Relaxed structures: Pd2Al3

In Pd2Al3, one Al atom in 18 (6-fold site) was replaced by Zn, Ga or Cd. All runs used one cell of 30 atoms, in which the atoms and the lattice relaxed.

Zn substituting for Al (6-fold site) in Pd2Al3 (P-3m1), 1 in 18, relaxed in r2SCAN (VASP):
{"group": "P-31m", "cell": {"a": 7.284, "c": 10.372}, "sites": [["Al", "1b", 0, 0, 0.5], ["Al", "2c", "1/3", "2/3", 0], ["Al", "2d", "1/3", "2/3", 0.5], ["Al", "6k", 0, 0.3331, 0.1767], ["Al", "6k", 0, 0.3341, 0.6774], ["Pd", "6k", 0, 0.3329, 0.4213], ["Pd", "6k", 0, 0.3354, 0.92], ["Zn", "1a", 0, 0, 0]]}

Zn substituting for Al (6-fold site) in Pd2Al3 (P-3m1), 1 in 18, relaxed in PBE (VASP):
{"group": "P-31m", "cell": {"a": 7.34, "c": 10.453}, "sites": [["Al", "1b", 0, 0, 0.5], ["Al", "2c", "1/3", "2/3", 0], ["Al", "2d", "1/3", "2/3", 0.5], ["Al", "6k", 0, 0.3326, 0.1769], ["Al", "6k", 0, 0.3344, 0.6776], ["Pd", "6k", 0, 0.3328, 0.4212], ["Pd", "6k", 0, 0.3361, 0.9198], ["Zn", "1a", 0, 0, 0]]}

Ga substituting for Al (6-fold site) in Pd2Al3 (P-3m1), 1 in 18, relaxed in r2SCAN (VASP):
{"group": "P-31m", "cell": {"a": 7.283, "c": 10.385}, "sites": [["Al", "1b", 0, 0, 0.5], ["Al", "2c", "1/3", "2/3", 0], ["Al", "2d", "1/3", "2/3", 0.5], ["Al", "6k", 0, 0.3326, 0.6772], ["Al", "6k", 0, 0.3357, 0.1778], ["Ga", "1a", 0, 0, 0], ["Pd", "6k", 0, 0.3334, 0.4214], ["Pd", "6k", 0, 0.334, 0.9206]]}

Ga substituting for Al (6-fold site) in Pd2Al3 (P-3m1), 1 in 18, relaxed in PBE (VASP):
{"group": "P-31m", "cell": {"a": 7.337, "c": 10.474}, "sites": [["Al", "1b", 0, 0, 0.5], ["Al", "2c", "1/3", "2/3", 0], ["Al", "2d", "1/3", "2/3", 0.5], ["Al", "6k", 0, 0.3325, 0.6775], ["Al", "6k", 0, 0.3356, 0.1782], ["Ga", "1a", 0, 0, 0], ["Pd", "6k", 0, 0.3334, 0.4212], ["Pd", "6k", 0, 0.3345, 0.9202]]}

Cd substituting for Al (6-fold site) in Pd2Al3 (P-3m1), 1 in 18, relaxed in r2SCAN (VASP):
{"group": "P-31m", "cell": {"a": 7.339, "c": 10.378}, "sites": [["Al", "1b", 0, 0, 0.5], ["Al", "2c", "1/3", "2/3", 0], ["Al", "2d", "1/3", "2/3", 0.5], ["Al", "6k", 0, 0.3332, 0.8221], ["Al", "6k", 0, 0.3336, 0.3239], ["Cd", "1a", 0, 0, 0], ["Pd", "6k", 0, 0.3329, 0.5779], ["Pd", "6k", 0, 0.3446, 0.0827]]}

Cd substituting for Al (6-fold site) in Pd2Al3 (P-3m1), 1 in 18, relaxed in PBE (VASP):
{"group": "P-31m", "cell": {"a": 7.396, "c": 10.459}, "sites": [["Al", "1b", 0, 0, 0.5], ["Al", "2c", "1/3", "2/3", 0], ["Al", "2d", "1/3", "2/3", 0.5], ["Al", "6k", 0, 0.3321, 0.822], ["Al", "6k", 0, 0.3339, 0.3238], ["Cd", "1a", 0, 0, 0], ["Pd", "6k", 0, 0.333, 0.5781], ["Pd", "6k", 0, 0.3455, 0.0831]]}
